Relaxed structures: Pb2SSe

One point defect at a time was put into Pb2SSe: Se vacancy; S-on-Pb antisite; Se-on-Pb antisite. The perfect cell has 28 atoms. Its lattice was held, and the atoms relaxed.

A neutral S-on-Pb antisite in Pb2SSe (R-3m), 28-atom cell, relaxed in PBE (GPAW):
28
Lattice="-4.3156 -4.9833 -7.0483 2.1578 -6.2291 7.0483 -6.4735 1.2458 7.0483" pbc="T T T"
Pb -4.405 -5.037 -1.823
Se -4.508 -7.597 -0.051
Se -2.183 -3.984 0.111
Se -6.574 -3.713 0.063
Se -0.034 -0.051 0.071
S -1.841 -5.911 1.25
Pb -4.344 -9.931 1.814
Pb -6.421 -6.237 1.794
Pb -8.701 -2.546 1.915
Pb -4.372 -2.504 1.902
Pb 0.014 -2.497 1.858
S -8.744 -4.951 3.522
S -4.486 -5.019 3.546
S -6.502 -1.274 3.54
S -2.225 -1.296 3.543
S -6.463 -8.717 3.618
S -2.231 -8.793 3.66
S 0.217 -4.975 3.746
Pb -4.197 -7.492 5.082
Pb -0.001 -7.334 5.128
Pb -6.38 -3.71 5.1
Pb -2.15 -3.773 5.224
Pb -4.29 0.026 5.24
Pb -8.656 -7.451 5.311
Se -2.167 -6.305 7.091
Se -4.373 -2.513 7.051
Se -6.684 -5.918 7.34
Pb -4.256 -4.889 8.918
